Relaxed structures: PbO2

In PbO2, every Pb atom was replaced by Si, Ge or Sn. Each began in the structure of PbO2, and the atoms and the lattice relaxed within its symmetry.

PbO2 (Pnma), relaxed in r2SCAN (VASP):
{"group": "Pnma", "cell": {"a": 8.099, "b": 3.522, "c": 5.643}, "sites": [["O", "4c", 0.1103, 0.75, 0.8965], ["O", "4c", 0.1355, 0.75, 0.3833], ["Pb", "4c", 0.1638, 0.25, 0.1514]]}

SiO2 (Pnma), relaxed in r2SCAN (VASP):
{"group": "Pnma", "cell": {"a": 8.668, "b": 2.674, "c": 4.356}, "sites": [["O", "4c", 0.0325, 0.75, 0.7885], ["O", "4c", 0.2266, 0.75, 0.1573], ["Si", "4c", 0.1353, 0.25, 0.9552]]}

SiO2 (Pnma), relaxed in PBEsol (VASP):
{"group": "Pnma", "cell": {"a": 8.69, "b": 2.682, "c": 4.376}, "sites": [["O", "4c", 0.0323, 0.75, 0.7873], ["O", "4c", 0.2267, 0.75, 0.1569], ["Si", "4c", 0.1352, 0.25, 0.9557]]}

GeO2 (Pnma), relaxed in r2SCAN (VASP):
{"group": "Pnma", "cell": {"a": 9.204, "b": 2.874, "c": 4.592}, "sites": [["Ge", "4c", 0.1353, 0.25, 0.9519], ["O", "4c", 0.031, 0.75, 0.7851], ["O", "4c", 0.2278, 0.75, 0.1501]]}

GeO2 (Pnma), relaxed in PBEsol (VASP):
{"group": "Pnma", "cell": {"a": 9.227, "b": 2.881, "c": 4.613}, "sites": [["Ge", "4c", 0.1353, 0.25, 0.952], ["O", "4c", 0.0312, 0.75, 0.784], ["O", "4c", 0.2277, 0.75, 0.15]]}

SnO2 (Pnma), relaxed in PBEsol (VASP):
{"group": "Pnma", "cell": {"a": 7.834, "b": 3.336, "c": 5.388}, "sites": [["O", "4c", 0.1082, 0.75, 0.8907], ["O", "4c", 0.1405, 0.75, 0.3771], ["Sn", "4c", 0.1632, 0.25, 0.145]]}

SnO2 (Pnma), held on the lattice of PbO2, relaxed in r2SCAN (VASP):
{"group": "Pnma", "cell": {"a": 8.099, "b": 3.522, "c": 5.643}, "sites": [["O", "4c", 0.0985, 0.75, 0.8823], ["O", "4c", 0.1644, 0.75, 0.3391], ["Sn", "4c", 0.1624, 0.25, 0.1168]]}

SnO2 (Pnma), held on the lattice of PbO2, relaxed in PBEsol (VASP):
{"group": "Pnma", "cell": {"a": 8.121, "b": 3.508, "c": 5.644}, "sites": [["O", "4c", 0.0997, 0.75, 0.8827], ["O", "4c", 0.1618, 0.75, 0.3412], ["Sn", "4c", 0.1628, 0.25, 0.1172]]}
